Crystal record: Mg8TbGdAu2 (Cmmm)

The starting structure is that of Mg4TbCu (Cmmm), with the Tb on one of its sites replaced by Gd, and Cu replaced by Au.

VASP relaxed the atoms and the lattice in PBE+U, with PBE PAW potentials (Mg, Gd, Tb_3, Au), a 520 eV cutoff, Gaussian smearing of 0.1 eV, U = 6 eV on Gd f and 3×3×7 k-points along the computed cell's own vectors. The spins are collinear and spin–orbit coupling is left out, so no moment has an orbital part. An atom's moment is the part within a sphere round it, so the atoms' moments needn't add up to the cell's. In a test, a search of spin orders like the one below ended with antiparallel spins for three in four known antiferromagnets, and with parallel ones for seven in eight ferromagnets.

Computing times, on virtual CPUs of a shared Intel Xeon server
Method | k-points | Work | Runs | Total CPU time
PBE+U (VASP) | 3×3×7 | 1 cell of 24 atoms, relaxed | 10 | 16 h
A total includes any relaxation, mostly from another method's geometry, and further runs for band edges, spin states, other properties or references, whose cells and meshes can differ.

The 4f electrons of Tb are frozen in the core, as in Tb³⁺, so no computed moment includes theirs. By Hund's rules the free ion has 9 μB, from spin and orbit together, and a crystal's field can lower that. The PBE+U formation energy is against the pure elements, each relaxed by the same method, and has no fitted corrections. In a test on known compounds, such values lay typically 0.05 eV per atom from measured enthalpies, and over 0.18 in one case of ten. It doesn't show whether the crystal is stable against other compounds.

Property | Method and value
Net spin moment of the 24-atom cell, without the 4f electrons of Tb | PBE+U gives 0.00 μB
Formation energy | PBE+U gives −0.340 eV/atom
Volume | PBE+U gives 23.46 Å³ per atom

In PBE+U the state given has antiparallel spins that cancel, and no gap or one of under 0.1 eV. Its spins started with sizes of 7 μB on Gd. The crystal was first relaxed from a start with parallel spins, and one other pattern of signs was then tried at that geometry. That lay 3 meV per atom of Gd below the first state, so it was relaxed in its turn and is the one given. The first had parallel spins, with a net moment of 14.61 μB for this cell. So small a difference leaves the true order open. The relaxation kept the symmetry of the atoms and their starting spins. Any distortions of under 0.02 Å were then averaged out.

The crystal is orthorhombic (Cmmm). Its 24-atom cell in JSON:
{"lattice_angstrom": [[6.8232, -10.3098, 0.0], [6.8232, 10.3098, 0.0], [0.0, 0.0, 4.0011]], "species": ["Mg", "Mg", "Mg", "Mg", "Mg", "Mg", "Mg", "Mg", "Mg", "Mg", "Mg", "Mg", "Mg", "Mg", "Mg", "Mg", "Gd", "Gd", "Tb", "Tb", "Au", "Au", "Au", "Au"], "fractional": [[0.3734, 0.8618, 0.5], [0.1382, 0.6266, 0.5], [0.1668, 0.8332, 0.0], [0.8332, 0.1668, 0.0], [0.9543, 0.7924, 0.5], [0.8618, 0.3734, 0.5], [0.9317, 0.5889, 0.0], [0.2076, 0.0457, 0.5], [0.6266, 0.1382, 0.5], [0.5, 0.5, 0.5], [0.7924, 0.9543, 0.5], [0.0457, 0.2076, 0.5], [0.5889, 0.9317, 0.0], [0.4111, 0.0683, 0.0], [0.0683, 0.4111, 0.0], [0.0, 0.0, 0.0], [0.2976, 0.2976, 0.0], [0.7024, 0.7024, 0.0], [0.3672, 0.6328, 0.0], [0.6328, 0.3672, 0.0], [0.4454, 0.2324, 0.5], [0.2324, 0.4454, 0.5], [0.5546, 0.7676, 0.5], [0.7676, 0.5546, 0.5]]}

Spin moments in μB, without the 4f electrons of Tb, in the same order of atoms:
PBE+U: 0.00 0.00 0.00 0.00 0.00 0.00 0.00 0.00 0.00 0.00 0.00 0.00 0.00 0.00 0.00 0.00 6.95 −6.95 0.00 0.00 0.00 0.00 0.00 0.00